Tetragonal Zr2In3Al3 from first principles

The starting structure is that of LiAl3 (Pm-3m), with Li replaced by Zr and half of the Al replaced by In in one ordered arrangement.

GPAW relaxed the cell in PBE, with GPAW's PBE PAW data sets, plane waves to 550 eV, Gaussian smearing of 0.1 eV. A copy was also relaxed with the machine-learned potential PET-OMAD-S.

Computing times, on virtual CPUs of a shared server
Method | k-points | One run
PBE (GPAW) | 9×9×5 | 2.4 min on 2 CPUs
PET-OMAD-S | n/a | under 1 s on 1 CPU
One run is the wall time to compute the 8-atom cell from scratch, at fixed geometry with those k-points, plus any analysis of its bands, orbitals and charges, which differs between methods.

The density of states is a broadened average over interpolated bands, and can be 20% or more from the value at the Fermi level itself.

Property | Method and value
Formation energy (eV/atom) | PBE gives −0.262, PET-OMAD-S gives −0.329
Volume per atom (Å³) | PBE gives 19.99, PET-OMAD-S gives 19.30
Bulk modulus (GPa) | PET-OMAD-S gives 92
Density of states at E_F (states/eV per atom) | PBE gives 0.52

It has no band gap in PBE.

At 0 K, PET-OMAD-S finds no imaginary vibration in a supercell of 32 atoms.

The crystal is tetragonal (P-4m2). Its primitive cell in fractional coordinates:
a, b, c = 4.303, 4.303, 8.636 Å; α, β, γ = 90°, 90°, 90°
Al 0 0.5 0.2583
Al 0.5 0 0.7417
Al 0.5 0.5 0.5
Zr 0 0 0
Zr 0 0 0.5
In 0.5 0 0.2562
In 0.5 0.5 0
In 0 0.5 0.7438